Crystal record: Al3GaSb2As2 (Fmm2)

Al3GaSb2As2 was derived from In2PAs (P-4m2) by replacing 75% of the In by Al in an ordered pattern, then replacing In by Ga, then replacing P by Sb.

We optimised the atoms and lattice with plane-wave PBE in VASP, keeping the symmetry. We then ran G0W0@PBEsol (VASP) and r2SCAN+rVV10 (VASP) on the result. For comparison we relaxed it with the machine-learned potential PET-OMAD-S.

Computing times, on virtual CPUs of a shared server
Method | k-points | One run
PBE (VASP) | 5×5×5 | not given
r2SCAN+rVV10 (VASP) | 5×5×5 | not given
HSE06@PBE (GPAW) | 3×3×3 | 2.1 min on 2 CPUs
G0W0@PBEsol (VASP) | 2×2×2 | not given
PET-OMAD-S | n/a | under 1 s on 1 CPU
One run is the wall time to compute the 8-atom cell from scratch, at fixed geometry with those k-points, plus any analysis of its bands, orbitals and charges, which differs between methods.

The G0W0@PBEsol gap is rough, as its k-mesh is coarse.

Orthorhombic, Fmm2 (No. 42), with a = 8.455 Å, b = 8.465 Å, c = 11.983 Å
Sb 8d (0.248, 0, 0.0001)
As 8c (0, 0.250, 0.2495)
Al 8b (1/4, 1/4, 0.1344), 4a (0, 0, 0.8641)
Ga 4a (0, 0, 0.3680)

Al has 2 As at 2.52 to 2.53 and 2 Sb at 2.66 Å; Ga has 2 As at 2.55 and 2 Sb at 2.65 Å.

At 0 K, PBE finds no imaginary vibration at the zone centre.

Property | Method and value
Band gap (eV) | PBE gives 0.49, G0W0@PBEsol gives 1.00, r2SCAN+rVV10 gives 0.81
Formation energy (eV/atom) | PBE gives −0.275, PET-OMAD-S gives −0.232
Volume per atom (Å³) | PBE gives 26.80, PET-OMAD-S gives 25.83
Bulk modulus (GPa) | PET-OMAD-S gives 57
Harmonic-mean hole mass (m_e) | r2SCAN+rVV10 gives 0.17
Shear modulus (GPa) | PET-OMAD-S gives 32
Highest TO phonon at Γ (cm⁻¹) | PBE gives 338, PET-OMAD-S gives 341

In PBE the gap is direct; the valence edge is mainly Sb p and As p.